Crystal record: Sm2Mn2In (P4/mbm)

The starting structure is that of Nd2Ni2Cd (P4/mbm), with Nd replaced by Sm, Ni replaced by Mn, and Cd replaced by In.

Method
VASP relaxed the atoms and the lattice in PBE, with PBE PAW potentials (Mn_pv, In_d, Sm_3), a 520 eV cutoff, Gaussian smearing of 0.1 eV and 4×4×7 k-points along the computed cell's own vectors. The spins are collinear and spin–orbit coupling is left out, so no moment has an orbital part. An atom's moment is the part within a sphere round it, so the atoms' moments needn't add up to the cell's. In a test, such moments on V to Ni lay typically 0.2 to 0.4 μB from measured ordered moments. In a test, a search of spin orders like the one below ended with antiparallel spins for three in four known antiferromagnets, and with parallel ones for seven in eight ferromagnets.

Computing times, on virtual CPUs of a shared Intel Xeon server
Method | k-points | Work | Runs | Total CPU time
PBE (VASP) | 4×4×7 | 1 cell of 10 atoms, relaxed | 7 | 6.3 h
A total includes any relaxation, mostly from another method's geometry, and further runs for band edges, spin states, other properties or references, whose cells and meshes can differ.

The 4f electrons of Sm are frozen in the core, as in Sm³⁺, so no computed moment includes theirs. By Hund's rules the free ion has 0.71 μB, from spin and orbit together, and a crystal's field can lower that. The PBE formation energy is against the pure elements, each relaxed by the same method, and has no fitted corrections. In a test on known compounds, such values lay typically 0.05 eV per atom from measured enthalpies, and over 0.18 in one case of ten. It doesn't show whether the crystal is stable against other compounds.

Structure
The crystal is tetragonal, P4/mbm (No. 127), with a = 7.476 Å, c = 4.122 Å. These and the sites are of the conventional cell, and the computed one has 10 atoms.

Element | Site | Position | Spin moment in PBE, without the 4f electrons of Sm (μB)
Mn | 4g | 0.1209, 0.3791, 0 | 3.14
In | 2a | 0, 0, 0 | −0.08
Sm | 4h | 0.3266, 0.1734, 1/2 | −0.24

Results
Property | Method and value
Net spin moment of the 10-atom cell, without the 4f electrons of Sm | PBE gives 11.08 μB
Formation energy | PBE gives −0.014 eV/atom
Volume | PBE gives 23.04 Å³ per atom

In PBE the state given has parallel spins, and no gap or one of under 0.1 eV. Its spins started with sizes of 4 μB on Mn. The crystal was first relaxed from a start with parallel spins, and two other patterns of signs were then tried at that geometry. The first state is the one given. The nearest other had antiparallel spins that cancel, and lay 63 meV per atom of Mn above it. An order that wasn't tried may lie lower. The relaxation kept the symmetry of the atoms and their starting spins. Any distortions of under 0.02 Å were then averaged out.